Relaxed structures: Ge

Biaxial strain was applied to pure Ge in the (11-20) plane. Positive strain is tensile. The atoms and the rest of the lattice relaxed, so that the only stress is the imposed one.

Ge (P63/mmc), relaxed in optPBE-vdW (VASP):
{"group": "P6_3/mmc", "cell": {"a": 4.079, "c": 13.373}, "sites": [["Ge", "4e", 0, 0, 0.0932], ["Ge", "4f", "1/3", "2/3", 0.1558]]}

Ge (P63/mmc), relaxed in HSE12s (our DFT code):
{"group": "P6_3/mmc", "cell": {"a": 4.008, "c": 13.16}, "sites": [["Ge", "4e", 0, 0, 0.0932], ["Ge", "4f", "1/3", "2/3", 0.1559]]}

Ge (P63/mmc), +1.2% biaxial strain in the (11-20) plane, relaxed in r2SCAN (our DFT code):
{"group": "Cmcm", "cell": {"a": 3.986, "b": 7.018, "c": 13.298}, "sites": [["Ge", "8f", 0, 0.0001, 0.593], ["Ge", "8f", 0, 0.3318, 0.1561]]}

Ge (P63/mmc), +1.2% biaxial strain in the (11-20) plane, relaxed in PBEsol (our DFT code):
{"group": "Cmcm", "cell": {"a": 3.985, "b": 7.027, "c": 13.292}, "sites": [["Ge", "8f", 0, 0.0001, 0.093], ["Ge", "8f", 0, 0.3316, 0.1561]]}

Ge (P63/mmc), +1.2% biaxial strain in the (11-20) plane, relaxed in SCAN (VASP):
{"group": "Cmcm", "cell": {"a": 3.991, "b": 7.03, "c": 13.317}, "sites": [["Ge", "8f", 0, 0, 0.0929], ["Ge", "8f", 0, 0.3316, 0.1561]]}

Ge (P63/mmc), +1.2% biaxial strain in the (11-20) plane, relaxed in HSE12s (our DFT code):
{"group": "Cmcm", "cell": {"a": 3.99, "b": 7.025, "c": 13.318}, "sites": [["Ge", "8f", 0, 0.0002, 0.593], ["Ge", "8f", 0, 0.3317, 0.1561]]}

Ge (P63/mmc), +2.4% biaxial strain in the (11-20) plane, relaxed in r2SCAN (our DFT code):
{"group": "Cmcm", "cell": {"a": 3.971, "b": 7.101, "c": 13.456}, "sites": [["Ge", "8f", 0, 0.0001, 0.0928], ["Ge", "8f", 0, 0.3305, 0.1563]]}

Ge (P63/mmc), +2.4% biaxial strain in the (11-20) plane, relaxed in PBEsol (our DFT code):
{"group": "Cmcm", "cell": {"a": 3.966, "b": 7.11, "c": 13.449}, "sites": [["Ge", "8f", 0, 0.0003, 0.0928], ["Ge", "8f", 0, 0.3303, 0.1563]]}

Ge (P63/mmc), +2.4% biaxial strain in the (11-20) plane, relaxed in SCAN (VASP):
{"group": "Cmcm", "cell": {"a": 3.975, "b": 7.114, "c": 13.475}, "sites": [["Ge", "8f", 0, 0, 0.5927], ["Ge", "8f", 0, 0.3302, 0.1563]]}

Ge (P63/mmc), +2.4% biaxial strain in the (11-20) plane, relaxed in HSE12s (our DFT code):
{"group": "Cmcm", "cell": {"a": 3.975, "b": 7.108, "c": 13.476}, "sites": [["Ge", "8f", 0, 0.0004, 0.5929], ["Ge", "8f", 0, 0.3307, 0.1562]]}

Ge (P63/mmc), +3.6% biaxial strain in the (11-20) plane, relaxed in r2SCAN (our DFT code):
{"group": "Cmcm", "cell": {"a": 3.958, "b": 7.184, "c": 13.613}, "sites": [["Ge", "8f", 0, 0.0001, 0.5926], ["Ge", "8f", 0, 0.3294, 0.1564]]}

Ge (P63/mmc), +3.6% biaxial strain in the (11-20) plane, relaxed in PBEsol (our DFT code):
{"group": "Cmcm", "cell": {"a": 3.935, "b": 7.193, "c": 13.607}, "sites": [["Ge", "8f", 0, 0.0016, 0.0921], ["Ge", "8f", 0, 0.3291, 0.1565]]}

Ge (P63/mmc), +3.6% biaxial strain in the (11-20) plane, relaxed in LDA (GPAW):
{"group": "Cmcm", "cell": {"a": 3.901, "b": 7.135, "c": 13.491}, "sites": [["Ge", "8f", 0, 0.0014, 0.0921], ["Ge", "8f", 0, 0.3289, 0.1565]]}

Ge (P63/mmc), +3.6% biaxial strain in the (11-20) plane, relaxed in optPBE-vdW (VASP):
{"group": "Cmcm", "cell": {"a": 4.011, "b": 7.319, "c": 13.854}, "sites": [["Ge", "8f", 0, 0.0014, 0.0921], ["Ge", "8f", 0, 0.3292, 0.1564]]}

Ge (P63/mmc), +3.6% biaxial strain in the (11-20) plane, relaxed in SCAN (VASP):
{"group": "Cmcm", "cell": {"a": 3.96, "b": 7.197, "c": 13.633}, "sites": [["Ge", "8f", 0, 0.0001, 0.5926], ["Ge", "8f", 0, 0.3291, 0.1564]]}

Ge (P63/mmc), +3.6% biaxial strain in the (11-20) plane, relaxed in HSE12s (our DFT code):
{"group": "Cmcm", "cell": {"a": 3.961, "b": 7.191, "c": 13.634}, "sites": [["Ge", "8f", 0, 0, 0.5926], ["Ge", "8f", 0, 0.3293, 0.1564]]}

Ge (P63/mmc), +3.6% biaxial strain in the (11-20) plane, other dimensions held, relaxed in r2SCAN (our DFT code):
{"group": "Cmcm", "cell": {"a": 4.004, "b": 7.184, "c": 13.613}, "sites": [["Ge", "8f", 0, 0.0001, 0.0927], ["Ge", "8f", 0, 0.3305, 0.1562]]}

Ge (P63/mmc), +3.6% biaxial strain in the (11-20) plane, other dimensions held, relaxed in PBEsol (our DFT code):
{"group": "Cmcm", "cell": {"a": 4.009, "b": 7.193, "c": 13.607}, "sites": [["Ge", "8f", 0, 0, 0.5928], ["Ge", "8f", 0, 0.3303, 0.1562]]}

Ge (P63/mmc), +3.6% biaxial strain in the (11-20) plane, other dimensions held, relaxed in SCAN (VASP):
{"group": "Cmcm", "cell": {"a": 4.011, "b": 7.197, "c": 13.633}, "sites": [["Ge", "8f", 0, 0, 0.5928], ["Ge", "8f", 0, 0.3302, 0.1562]]}

Ge (P63/mmc), +3.6% biaxial strain in the (11-20) plane, other dimensions held, relaxed in HSE12s (our DFT code):
{"group": "Cmcm", "cell": {"a": 4.008, "b": 7.191, "c": 13.634}, "sites": [["Ge", "8f", 0, 0.0002, 0.5928], ["Ge", "8f", 0, 0.3303, 0.1562]]}
